Relaxed structures: Zn2GeSiAs4

In Zn2GeSiAs4, a fraction x of the As atoms was replaced by Sb. Every composition used one cell of 8 atoms with 4 of these sites, and the atoms and the lattice relaxed.

Zn2GeSiAs4 (I-4), relaxed in mBEEF (VASP):
{"group": "I-4", "cell": {"a": 5.645, "c": 11.101}, "sites": [["As", "8g", 0.2408, 0.2563, 0.3723], ["Ge", "2b", 0, 0, 0.5], ["Si", "2c", 0, 0.5, 0.25], ["Zn", "2a", 0, 0, 0], ["Zn", "2d", 0, 0.5, 0.75]]}

Zn2GeSiAs4 (I-4), relaxed in PBE0 (VASP):
{"group": "I-4", "cell": {"a": 5.655, "c": 11.057}, "sites": [["As", "8g", 0.2402, 0.2559, 0.3725], ["Ge", "2b", 0, 0, 0.5], ["Si", "2c", 0, 0.5, 0.25], ["Zn", "2a", 0, 0, 0], ["Zn", "2d", 0, 0.5, 0.75]]}

Zn2GeSiAs4 (I-4), relaxed in LDA (CP2K):
{"group": "I-4", "cell": {"a": 5.577, "c": 10.963}, "sites": [["As", "8g", 0.2449, 0.7455, 0.1272], ["Ge", "2b", 0, 0, 0.5], ["Si", "2c", 0, 0.5, 0.25], ["Zn", "2a", 0, 0, 0], ["Zn", "2d", 0, 0.5, 0.75]]}

Zn2GeSiSbAs3 (P1), relaxed in PBEsol (our DFT code):
8
Lattice="-2.8427 2.8643 5.6264 2.8977 -2.8544 5.6493 2.847 2.8587 -5.6213" pbc="T T T"
As 1.469 1.411 -1.426
Zn 0.08 5.644 -0.071
As 1.409 4.295 1.449
Zn 2.806 -0.074 2.895
Si 0.082 2.936 2.868
As 1.424 1.478 4.206
Ge -0.035 0.072 5.603
Sb 1.504 -1.428 7.081

Zn2GeSiSbAs3 (P1), relaxed in HSE06 (our DFT code):
8
Lattice="-2.8643 2.886 5.6412 2.9259 -2.8763 5.6675 2.868 2.88 -5.6363" pbc="T T T"
As 1.509 1.423 -1.429
Zn 0.078 5.689 -0.065
As 1.423 4.297 1.453
Zn 2.834 -0.072 2.9
Si 0.082 2.955 2.877
As 1.408 1.49 4.221
Ge -0.031 0.069 5.617
Sb 1.521 -1.41 7.102

Zn2GeSiSb2As2 (C2), relaxed in PBEsol (our DFT code):
{"group": "C2", "cell": {"a": 8.243, "b": 11.556, "c": 5.815, "beta": 134.67}, "sites": [["As", "4c", 0.2416, 0.6272, 0.4966], ["Ge", "2a", 0, 0.5065, 0], ["Sb", "4c", 0.2433, 0.8726, 0.9988], ["Si", "2b", 0, 0.7415, 0.5], ["Zn", "2a", 0, 0.0135, 0], ["Zn", "2b", 0, 0.2389, 0.5]]}

Zn2GeSiSb2As2 (C2), relaxed in mBEEF (VASP):
{"group": "C2", "cell": {"a": 8.3, "b": 11.593, "c": 5.856, "beta": 134.74}, "sites": [["As", "4c", 0.2384, 0.6274, 0.4941], ["Ge", "2a", 0, 0.5071, 0], ["Sb", "4c", 0.2435, 0.8726, 0.9943], ["Si", "2b", 0, 0.7408, 0.5], ["Zn", "2a", 0, 0.0106, 0], ["Zn", "2b", 0, 0.2414, 0.5]]}

Zn2GeSiSb2As2 (C2), relaxed in PBE0 (VASP):
{"group": "C2", "cell": {"a": 8.301, "b": 11.569, "c": 5.849, "beta": 134.66}, "sites": [["As", "4c", 0.2367, 0.6271, 0.4917], ["Ge", "2a", 0, 0.507, 0], ["Sb", "4c", 0.2438, 0.8728, 0.9942], ["Si", "2b", 0, 0.7412, 0.5], ["Zn", "2a", 0, 0.0124, 0], ["Zn", "2b", 0, 0.2397, 0.5]]}

Zn2GeSiSb2As2 (C2), relaxed in HSE06 (our DFT code):
{"group": "C2", "cell": {"a": 8.317, "b": 11.586, "c": 5.86, "beta": 134.67}, "sites": [["As", "4c", 0.2367, 0.6272, 0.4917], ["Ge", "2a", 0, 0.5069, 0], ["Sb", "4c", 0.2437, 0.8727, 0.9937], ["Si", "2b", 0, 0.7413, 0.5], ["Zn", "2a", 0, 0.0123, 0], ["Zn", "2b", 0, 0.2397, 0.5]]}

Zn2GeSiSb2As2 (C2), relaxed in LDA (CP2K):
{"group": "C2", "cell": {"a": 8.186, "b": 11.451, "c": 5.774, "beta": 134.74}, "sites": [["As", "4c", 0.2423, 0.627, 0.4966], ["Ge", "2a", 0, 0.5065, 0], ["Sb", "4c", 0.2443, 0.8729, 0.9992], ["Si", "2b", 0, 0.7418, 0.5], ["Zn", "2a", 0, 0.0126, 0], ["Zn", "2b", 0, 0.2393, 0.5]]}

Zn2GeSiSb3As (P1), relaxed in PBEsol (our DFT code):
8
Lattice="-2.9991 2.98 5.8886 2.9449 -2.9874 5.8648 2.9959 2.9842 -5.8924" pbc="T T T"
Sb 1.468 1.449 -1.508
Ge 3.039 2.906 0.023
Sb 1.449 4.45 1.485
Zn 3.043 0.084 2.86
Si -0.089 2.9 2.886
Sb 1.483 1.512 4.379
Zn 2.865 -2.901 5.943
As 1.482 -1.477 7.365

Zn2GeSiSb4 (I-4), relaxed in mBEEF (VASP):
{"group": "I-4", "cell": {"a": 6.085, "c": 12.05}, "sites": [["Ge", "2b", 0, 0, 0.5], ["Sb", "8g", 0.245, 0.7491, 0.127], ["Si", "2c", 0, 0.5, 0.25], ["Zn", "2a", 0, 0, 0], ["Zn", "2d", 0, 0.5, 0.75]]}

Zn2GeSiSb4 (I-4), relaxed in PBE0 (VASP):
{"group": "I-4", "cell": {"a": 6.1, "c": 12.042}, "sites": [["Ge", "2b", 0, 0, 0.5], ["Sb", "8g", 0.2454, 0.747, 0.1268], ["Si", "2c", 0, 0.5, 0.25], ["Zn", "2a", 0, 0, 0], ["Zn", "2d", 0, 0.5, 0.75]]}

Zn2GeSiSb4 (I-4), relaxed in HSE06 (our DFT code):
{"group": "I-4", "cell": {"a": 6.109, "c": 12.055}, "sites": [["Ge", "2b", 0, 0, 0.5], ["Sb", "8g", 0.2453, 0.7466, 0.1269], ["Si", "2c", 0, 0.5, 0.25], ["Zn", "2a", 0, 0, 0], ["Zn", "2d", 0, 0.5, 0.75]]}

Zn2GeSiSb4 (I-4), relaxed in LDA (CP2K):
{"group": "I-4", "cell": {"a": 6.01, "c": 11.901}, "sites": [["Ge", "2b", 0, 0, 0.5], ["Sb", "8g", 0.2458, 0.7514, 0.1267], ["Si", "2c", 0, 0.5, 0.25], ["Zn", "2a", 0, 0, 0], ["Zn", "2d", 0, 0.5, 0.75]]}
